Relaxed structures: Ca2IrNi4Sb3

In Ca2IrNi4Sb3, one Ni atom in 12 (site 3 of 3) was replaced by Fe, Cu or Ag. All runs used one cell of 30 atoms, in which the atoms and the lattice relaxed.

Ca2IrNi4Sb3 (C222), relaxed in r2SCAN:
{"group": "C222", "cell": {"a": 5.929, "b": 5.935, "c": 10.465}, "sites": [["Ca", "4k", 0.25, 0.25, 0.7465], ["Ir", "2c", 0, 0.5, 0.5], ["Ni", "2a", 0, 0, 0], ["Ni", "2b", 0, 0.5, 0], ["Ni", "4k", 0.25, 0.25, 0.3695], ["Sb", "2d", 0, 0, 0.5], ["Sb", "4k", 0.25, 0.25, 0.132]]}

Ca2IrNi4Sb3 (C222), relaxed in PBEsol:
{"group": "C222", "cell": {"a": 5.866, "b": 5.88, "c": 10.458}, "sites": [["Ca", "4k", 0.25, 0.25, 0.7462], ["Ir", "2c", 0, 0.5, 0.5], ["Ni", "2a", 0, 0, 0], ["Ni", "2b", 0, 0.5, 0], ["Ni", "4k", 0.25, 0.25, 0.3675], ["Sb", "2d", 0, 0, 0.5], ["Sb", "4k", 0.25, 0.25, 0.1322]]}

Ca2IrNi4Sb3 (C222), relaxed in r2SCAN+rVV10:
{"group": "C222", "cell": {"a": 5.896, "b": 5.902, "c": 10.451}, "sites": [["Ca", "4k", 0.25, 0.25, 0.7463], ["Ir", "2c", 0, 0.5, 0.5], ["Ni", "2a", 0, 0, 0], ["Ni", "2b", 0, 0.5, 0], ["Ni", "4k", 0.25, 0.25, 0.3687], ["Sb", "2d", 0, 0, 0.5], ["Sb", "4k", 0.25, 0.25, 0.1323]]}

Fe substituting for Ni (site 3 of 3) in Ca2IrNi4Sb3 (C222), 1 in 12, spin-polarized, relaxed in r2SCAN:
30
Lattice="4.2061 4.2313 0 -4.234 8.4903 0 0 0 10.4031" pbc="T T T"
Ni 2.068 2.158 0.016
Ni 0.029 4.222 0.009
Ni 4.168 4.25 0.009
Ni 2.129 6.314 0.016
Ni -2.122 6.365 0.007
Ni -0.019 8.481 0.005
Sb -2.101 4.231 1.346
Sb -2.143 8.5 1.346
Sb 2.098 4.236 1.43
Ca -0.02 6.387 2.582
Ca -0.017 10.575 2.582
Ca -0.005 2.12 2.697
Ni -2.112 8.463 3.83
Ni 2.074 8.499 3.83
Ni 2.098 4.236 3.92
Sb -0.039 4.378 5.169
Ir -2.122 6.365 5.224
Ir 2.109 6.404 5.217
Sb -0.019 8.481 5.187
Ir -2.146 10.558 5.217
Sb 0.002 12.584 5.169
Fe -0.005 2.12 6.395
Ni -0.025 6.414 6.585
Ni -0.012 10.548 6.585
Ca 2.098 4.236 7.745
Ca -2.131 4.273 7.79
Ca -2.112 8.457 7.79
Sb -0.005 2.12 8.998
Sb 0.008 6.356 9.07
Sb -0.046 10.607 9.07

Fe substituting for Ni (site 3 of 3) in Ca2IrNi4Sb3 (C222), 1 in 12, spin-polarized, relaxed in PBEsol:
30
Lattice="4.1728 4.1987 0 -4.1867 8.4112 0 0 0 10.3132" pbc="T T T"
Ni -2.096 6.307 0.021
Ni -0.009 8.407 0.023
Sb -2.069 4.185 1.343
Sb -2.122 8.43 1.343
Sb 2.084 4.201 1.397
Ca -0.021 6.327 2.559
Ca 0.003 10.486 2.559
Ca -0.002 2.102 2.683
Ni -2.088 8.42 3.802
Ni 2.07 8.393 3.802
Ni 2.084 4.201 3.862
Sb -0.009 8.407 5.143
Ir 2.048 2.083 5.192
Sb -0.03 4.351 5.151
Ir -2.096 6.307 5.185
Ir 2.12 6.319 5.192
Sb 0.012 12.462 5.151
Fe -0.002 2.102 6.287
Ni 0.006 6.373 6.559
Ni -0.024 10.44 6.559
Ca -2.107 4.247 7.73
Ca 2.084 4.201 7.681
Ca -2.085 8.368 7.73
Sb -0.002 2.102 8.812
Sb 0.025 6.289 9.017
Sb -0.044 10.524 9.017
Ni -0.032 0.074 10.294
Ni 1.998 2.131 10.311
Ni 0.028 4.129 10.294
Ni 2.171 6.271 10.311

Fe substituting for Ni (site 3 of 3) in Ca2IrNi4Sb3 (C222), 1 in 12, spin-polarized, relaxed in r2SCAN+rVV10:
30
Lattice="4.1841 4.2102 0 -4.2074 8.4436 0 0 0 10.3881" pbc="T T T"
Ni 2.053 2.144 0.016
Ni 0.028 4.195 0.009
Ni 4.149 4.233 0.009
Ni -2.108 6.331 0.006
Ni 2.123 6.284 0.016
Ni -0.016 8.436 0.003
Sb -2.088 4.209 1.349
Sb -2.127 8.453 1.349
Sb 2.088 4.214 1.428
Ca -0.017 6.352 2.582
Ca -0.014 10.52 2.582
Ca -0.004 2.109 2.692
Ni -2.097 8.417 3.818
Ni 2.066 8.455 3.818
Ni 2.088 4.214 3.903
Sb -0.036 4.351 5.163
Ir -2.108 6.331 5.218
Ir 2.099 6.369 5.208
Sb -0.016 8.436 5.18
Ir -2.13 10.503 5.208
Sb 0.005 12.521 5.163
Fe -0.004 2.109 6.394
Ni -0.022 6.38 6.582
Ni -0.009 10.491 6.582
Ca 2.088 4.214 7.733
Ca -2.117 4.251 7.779
Ca -2.098 8.411 7.779
Sb -0.004 2.109 8.978
Sb 0.012 6.32 9.055
Sb -0.043 10.552 9.055

Cu substituting for Ni (site 3 of 3) in Ca2IrNi4Sb3 (C222), 1 in 12, relaxed in r2SCAN:
30
Lattice="4.1725 4.1761 0 -4.2118 8.3915 0 0 0 10.5365" pbc="T T T"
Ni -0.078 4.307 0.027
Ni 1.963 6.343 0.02
Ni -4.147 8.274 0.027
Ni -2.016 10.414 0.02
Sb 2.08 4.183 1.322
Sb -2.084 8.347 1.419
Sb 2.032 8.41 1.419
Ca -0.007 2.095 2.592
Ca 0.023 6.267 2.715
Ca -0.075 10.49 2.715
Ni 2.08 4.183 3.807
Ni -2.106 4.232 3.898
Ni -2.119 8.349 3.898
Sb -0.043 0.089 5.241
Ir 2.024 2.087 5.24
Sb 0.03 4.101 5.241
Ir 2.136 6.278 5.24
Ir -2.112 6.29 5.257
Sb -0.026 8.378 5.277
Ni -0.01 6.24 6.583
Ni -0.043 10.517 6.583
Cu -0.007 2.095 6.856
Ca -2.088 4.172 7.837
Ca -2.137 8.409 7.837
Ca 2.08 4.183 7.916
Sb -0.039 6.306 9.076
Sb -0.013 10.451 9.076
Sb -0.007 2.095 9.36
Ni -2.112 6.29 10.507
Ni -0.026 8.378 10.507

Cu substituting for Ni (site 3 of 3) in Ca2IrNi4Sb3 (C222), 1 in 12, relaxed in PBEsol:
30
Lattice="4.1306 4.135 0 -4.1801 8.3194 0 0 0 10.5161" pbc="T T T"
Ni -0.092 4.276 0.024
Ni 1.931 6.296 0.018
Ni -4.104 8.195 0.024
Ni -1.997 10.31 0.018
Sb 2.057 4.143 1.303
Sb -2.067 8.268 1.425
Sb 2.001 8.338 1.425
Ca -0.008 2.076 2.587
Ca 0.022 6.207 2.713
Ca -0.088 10.398 2.713
Ni 2.057 4.143 3.77
Ni -2.088 4.193 3.879
Ni -2.109 8.278 3.879
Ir 2.002 2.073 5.229
Sb 0.032 4.066 5.232
Sb 4.082 4.22 5.232
Ir 2.112 6.213 5.229
Ir -2.098 6.235 5.25
Sb -0.033 8.303 5.268
Ni -0.012 6.184 6.587
Ni -0.054 10.422 6.587
Cu -0.008 2.076 6.859
Ca -2.069 4.132 7.818
Ca -2.127 8.339 7.818
Ca 2.057 4.143 7.909
Sb -0.05 6.255 9.051
Sb -0.016 10.351 9.051
Sb -0.008 2.076 9.35
Ni -2.098 6.235 10.488
Ni -0.033 8.303 10.488

Cu substituting for Ni (site 3 of 3) in Ca2IrNi4Sb3 (C222), 1 in 12, relaxed in r2SCAN+rVV10:
30
Lattice="4.149 4.153 0 -4.1901 8.3469 0 0 0 10.5224" pbc="T T T"
Ni -0.077 4.282 0.026
Ni 1.952 6.307 0.018
Ni -4.126 8.232 0.026
Ni -2.007 10.359 0.018
Sb 2.068 4.16 1.324
Sb -2.075 8.304 1.419
Sb 2.02 8.363 1.419
Ca -0.007 2.083 2.593
Ca 0.02 6.234 2.712
Ca -0.074 10.433 2.712
Ni 2.068 4.16 3.797
Ni -2.096 4.209 3.884
Ni -2.108 8.305 3.884
Sb -0.041 0.084 5.234
Ir 2.016 2.075 5.232
Sb 0.028 4.083 5.234
Ir 2.119 6.244 5.232
Ir -2.102 6.257 5.25
Sb -0.027 8.333 5.272
Ni -0.012 6.207 6.585
Ni -0.043 10.46 6.585
Cu -0.007 2.083 6.847
Ca -2.077 4.148 7.826
Ca -2.126 8.365 7.826
Ca 2.068 4.16 7.903
Sb -0.042 6.272 9.062
Sb -0.013 10.395 9.062
Sb -0.007 2.083 9.34
Ni -2.102 6.257 10.495
Ni -0.027 8.333 10.493

Ag substituting for Ni (site 3 of 3) in Ca2IrNi4Sb3 (C222), 1 in 12, relaxed in r2SCAN:
30
Lattice="4.1574 4.1791 0 -4.215 8.4154 0 0 0 10.6767" pbc="T T T"
Ni -0.118 4.381 0.049
Ni -4.117 8.233 0.049
Ni 1.892 6.396 0.051
Ni -1.968 10.396 0.051
Sb 2.069 4.189 1.285
Sb -2.082 8.347 1.46
Sb 2.005 8.445 1.46
Ca -0.01 2.099 2.642
Ca 0.023 6.29 2.739
Ca -0.1 10.503 2.739
Ni 2.069 4.189 3.753
Ni -2.096 4.248 3.948
Ni -2.138 8.365 3.948
Ir 2.033 6.266 5.201
Ir -2.11 10.527 5.201
Sb 0.065 4.18 5.256
Sb 4.073 4.197 5.256
Ir -2.117 6.307 5.325
Sb -0.038 8.396 5.34
Ni -0.041 6.274 6.699
Ni -0.036 10.519 6.699
Ag -0.01 2.099 7.027
Ca -2.099 4.206 7.935
Ca -2.135 8.408 7.935
Ca 2.069 4.189 8.085
Sb -0.056 6.335 9.187
Sb -0.021 10.457 9.187
Sb -0.01 2.099 9.665
Ni -2.117 6.307 10.652
Ni -0.038 8.396 10.654

Ag substituting for Ni (site 3 of 3) in Ca2IrNi4Sb3 (C222), 1 in 12, relaxed in PBEsol:
30
Lattice="4.1081 4.1293 0 -4.1958 8.3459 0 0 0 10.6526" pbc="T T T"
Ni -0.14 4.36 0.048
Ni -4.085 8.145 0.048
Ni 1.837 6.344 0.054
Ni -1.954 10.29 0.054
Sb 2.039 4.144 1.265
Sb -2.072 8.262 1.464
Sb 1.955 8.372 1.464
Ca -0.015 2.079 2.621
Ca 0.017 6.222 2.746
Ca -0.134 10.412 2.746
Ni 2.039 4.144 3.721
Ni -2.089 4.216 3.923
Ni -2.136 8.288 3.923
Ir 2.045 2.087 5.199
Sb 0.055 4.113 5.246
Sb 4.024 4.175 5.246
Ir 2.034 6.201 5.199
Ir -2.113 6.252 5.314
Sb -0.058 8.317 5.327
Ni -0.037 6.202 6.68
Ni -0.08 10.431 6.68
Ag -0.015 2.079 7.061
Ca -2.088 4.17 7.908
Ca -2.137 8.335 7.908
Ca 2.039 4.144 8.085
Sb -0.076 6.281 9.146
Sb -0.041 10.352 9.146
Sb -0.015 2.079 9.678
Ni -2.113 6.252 10.617
Ni -0.058 8.317 10.62

Ag substituting for Ni (site 3 of 3) in Ca2IrNi4Sb3 (C222), 1 in 12, relaxed in r2SCAN+rVV10:
30
Lattice="4.1298 4.151 0 -4.2008 8.3726 0 0 0 10.6614" pbc="T T T"
Ni -0.12 4.363 0.051
Ni 1.867 6.355 0.053
Ni -4.104 8.184 0.051
Ni -1.961 10.343 0.053
Sb 2.053 4.163 1.291
Sb -2.076 8.3 1.457
Sb 1.981 8.398 1.457
Ca -0.012 2.087 2.632
Ca 0.017 6.251 2.742
Ca -0.112 10.447 2.742
Ni 2.053 4.163 3.752
Ni -2.094 4.232 3.928
Ni -2.131 8.315 3.928
Ir 2.073 2.09 5.198
Sb 0.052 4.143 5.249
Sb 4.054 4.183 5.249
Ir 2.033 6.235 5.198
Ir -2.112 6.274 5.315
Sb -0.047 8.349 5.332
Ni -0.038 6.232 6.687
Ni -0.057 10.467 6.687
Ag -0.012 2.087 7.043
Ca -2.092 4.183 7.921
Ca -2.132 8.364 7.921
Ca 2.053 4.163 8.075
Sb -0.063 6.298 9.163
Sb -0.032 10.4 9.163
Sb -0.012 2.087 9.665
Ni -2.112 6.274 10.629
Ni -0.047 8.349 10.63
